Relaxed structures: Ag3GaO3

In Ag3GaO3, every Ag atom was replaced by Li or Cu. Each began in the structure of Ag3GaO3, and the atoms and the lattice relaxed within its symmetry.

Ag3GaO3 (R32), unstable to distortion according to a learned potential, relaxed in PBEsol (VASP):
{"group": "R32", "cell": {"a": 10.717, "c": 3.035}, "sites": [["Ag", "9d", 0, 0.5255, 0], ["Ga", "3a", 0, 0, 0], ["O", "9d", 0, 0.1661, 0]]}
